Relaxed structures: LaAu2ZnAl2

Films of LaAu2ZnAl2 with (11-20) faces were cut to different thicknesses. Each has the bulk's composition, and bare surfaces. The in-plane lattice was held at the bulk's, and all atoms relaxed.

LaAu2ZnAl2 (P-3m1), relaxed in r2SCAN:
{"group": "P-3m1", "cell": {"a": 4.396, "c": 7.222}, "sites": [["Al", "2d", "1/3", "2/3", 0.6779], ["Au", "2d", "1/3", "2/3", 0.2965], ["La", "1a", 0, 0, 0], ["Zn", "1b", 0, 0, 0.5]]}

LaAu2ZnAl2 (P-3m1), relaxed in PBEsol:
{"group": "P-3m1", "cell": {"a": 4.386, "c": 7.08}, "sites": [["Al", "2d", "1/3", "2/3", 0.6849], ["Au", "2d", "1/3", "2/3", 0.2969], ["La", "1a", 0, 0, 0], ["Zn", "1b", 0, 0, 0.5]]}

The (11-20) surface of LaAu2ZnAl2 (P-3m1), 4.4 Å film, relaxed in r2SCAN:
12
Lattice="7.2214 0 0 0 7.6136 0 0 0 15.1931" pbc="T T F"
Zn 3.611 3.807 6.274
Al 2.524 1.118 6.364
Al 4.697 6.496 6.364
Au 5.083 1.467 6.589
Au 2.139 6.147 6.589
La 0 3.807 6.817
La 0 0 8.376
Au 2.139 2.34 8.604
Au 5.083 5.274 8.604
Al 4.697 2.689 8.829
Al 2.524 4.924 8.829
Zn 3.611 0 8.919

The (11-20) surface of LaAu2ZnAl2 (P-3m1), 4.4 Å film, relaxed in PBEsol:
12
Lattice="7.0804 0 0 0 7.5971 0 0 0 15.1931" pbc="T T F"
Zn 3.54 3.799 6.291
Al 2.433 1.147 6.366
Al 4.647 6.45 6.366
Au 4.996 1.444 6.557
Au 2.084 6.153 6.557
La 0 3.799 6.826
La 0 0 8.367
Au 2.084 2.354 8.636
Au 4.996 5.243 8.636
Al 4.647 2.652 8.827
Al 2.433 4.946 8.827
Zn 3.54 0 8.902

The (11-20) surface of LaAu2ZnAl2 (P-3m1), 6.6 Å film, relaxed in r2SCAN:
18
Lattice="7.2214 0 0 0 7.6136 0 0 0 17.3863" pbc="T T F"
Zn 3.611 3.807 6.255
Al 2.503 1.218 6.458
Al 4.718 6.396 6.458
Au 5.092 1.357 6.565
La 0 3.807 6.594
Au 2.129 6.257 6.565
La 0 0 8.693
Zn 3.611 0 8.693
Au 1.953 2.468 8.693
Al 4.646 2.663 8.693
Al 2.576 4.951 8.693
Au 5.269 5.146 8.693
Au 5.092 1.357 10.821
La 0 3.807 10.792
Au 2.129 6.257 10.821
Al 2.503 1.218 10.928
Al 4.718 6.396 10.928
Zn 3.611 3.807 11.131

The (11-20) surface of LaAu2ZnAl2 (P-3m1), 6.6 Å film, relaxed in PBEsol:
18
Lattice="7.0804 0 0 0 7.5971 0 0 0 17.3863" pbc="T T F"
Zn 3.54 3.799 6.288
Al 2.402 1.217 6.456
Au 4.991 1.355 6.544
Au 2.089 6.242 6.544
Al 4.678 6.38 6.456
La 0 3.799 6.607
La 0 0 8.693
Zn 3.54 0 8.693
Au 1.907 2.466 8.693
Al 4.6 2.641 8.693
Al 2.48 4.956 8.693
Au 5.173 5.131 8.693
Au 4.991 1.355 10.842
La 0 3.799 10.779
Au 2.089 6.242 10.842
Al 2.402 1.217 10.93
Al 4.678 6.38 10.93
Zn 3.54 3.799 11.098

The (11-20) surface of LaAu2ZnAl2 (P-3m1), 8.8 Å film, relaxed in r2SCAN:
24
Lattice="7.2214 0 0 0 7.6136 0 0 0 19.5794" pbc="T T F"
Al 2.5 1.184 6.443
Al 4.721 6.429 6.443
Au 5.069 1.382 6.547
Zn 3.611 3.807 6.488
Au 2.153 6.231 6.547
La 0 3.807 6.585
La 0 0 8.598
Zn 3.611 0 8.726
Au 2.028 2.501 8.659
Al 4.795 2.592 8.743
Al 2.426 5.022 8.743
Au 5.193 5.112 8.659
Al 2.426 1.215 10.836
Al 4.795 6.398 10.836
Au 5.193 1.305 10.92
Zn 3.611 3.807 10.853
Au 2.028 6.308 10.92
La 0 3.807 10.981
La 0 0 12.995
Au 2.153 2.424 13.032
Au 5.069 5.189 13.032
Zn 3.611 0 13.092
Al 4.721 2.622 13.136
Al 2.5 4.991 13.136

The (11-20) surface of LaAu2ZnAl2 (P-3m1), 8.8 Å film, relaxed in PBEsol:
24
Lattice="7.0804 0 0 0 7.5971 0 0 0 19.5794" pbc="T T F"
Al 2.417 1.191 6.444
Al 4.663 6.406 6.444
Au 4.985 1.372 6.539
Zn 3.54 3.799 6.517
Au 2.095 6.225 6.539
La 0 3.799 6.6
La 0 0 8.607
Zn 3.54 0 8.73
Au 1.973 2.51 8.657
Al 4.746 2.567 8.748
Al 2.335 5.03 8.748
Au 5.107 5.087 8.657
Al 2.335 1.231 10.831
Zn 3.54 3.799 10.849
Al 4.746 6.366 10.831
Au 5.107 1.288 10.922
Au 1.973 6.309 10.922
La 0 3.799 10.972
La 0 0 12.979
Au 2.095 2.427 13.04
Au 4.985 5.17 13.04
Zn 3.54 0 13.063
Al 4.663 2.608 13.136
Al 2.417 4.99 13.136
